YOs2GeAs (I4mm)

This crystal was modelled from YRu2GeP (I4mm) by replacing P by As, then replacing Ru by Os.

How was it computed?
Our DFT code relaxed the cell in r2SCAN, with our DFT code's soft PAW datasets, plane waves to 500 eV, Gaussian smearing of 0.1 eV. A copy was also relaxed with the hybrid HSE06 (our DFT code), PBEsol (our DFT code) and the machine-learned potential MACE-MPA-0.

Computing times, on virtual CPUs of a shared Intel Xeon server
Method | k-points | One run
r2SCAN (our DFT code) | 9×9×9 | 69 s on 1 CPU
r2SCAN (GPAW) | 9×9×9 | not given
PBEsol (our DFT code) | 9×9×9 | 1.7 min on 1 CPU
r2SCAN+SOC (our DFT code) | 9×9×9 | 2 min on 1 CPU
HSE03 (our DFT code) | 7×7×7 | 49 s on 4 CPUs
HSE06 (our DFT code) | 7×7×7 | 52 s on 4 CPUs
MACE-MPA-0 | n/a | under 1 s on 1 CPU
One run is the wall time to compute the 5-atom cell from scratch, at fixed geometry with those k-points, plus any analysis of its bands, orbitals and charges, which differs between methods.

HSE06 tends to make a metal's bands too wide and its moments too large, so a GGA is often nearer to measurement. The density of states is a broadened average over interpolated bands, and can be 20% or more from the value at the Fermi level itself.

Where are the atoms?
The crystal is tetragonal (I4mm). Its primitive cell in extended XYZ format, in Å:
5
Lattice="-4.2383 0 0 0 4.2383 0 2.1192 -2.1192 -4.9235" pbc="T T T"
As 0 0 -3.665
Ge -2.119 2.119 -1.271
Y 0 0 -0.007
Os -2.119 0 -2.483
Os 0 2.119 -2.483

What is known of its stability?
At 0 K, r2SCAN finds no imaginary vibration at the zone centre.

What does the calculation predict?
Formation energy (eV/atom): r2SCAN gives −0.491, HSE06 gives −0.558, PBEsol gives −0.429, MACE-MPA-0 gives −0.426
Volume per atom (Å³): r2SCAN gives 17.69, HSE06 gives 17.52, PBEsol gives 17.42, MACE-MPA-0 gives 17.92
Bulk modulus (GPa): HSE06 gives 174, PBEsol gives 169, MACE-MPA-0 gives 143
Density of states at E_F (states/eV per atom): r2SCAN gives 0.36, HSE06 gives 0.29, PBEsol gives 0.40
Shear modulus (GPa): HSE06 gives 93, PBEsol gives 78, MACE-MPA-0 gives 55
Debye temperature from elasticity (K): HSE06 gives 360, PBEsol gives 330, MACE-MPA-0 gives 280

It has no band gap in r2SCAN. It has none in HSE03 or HSE06 either.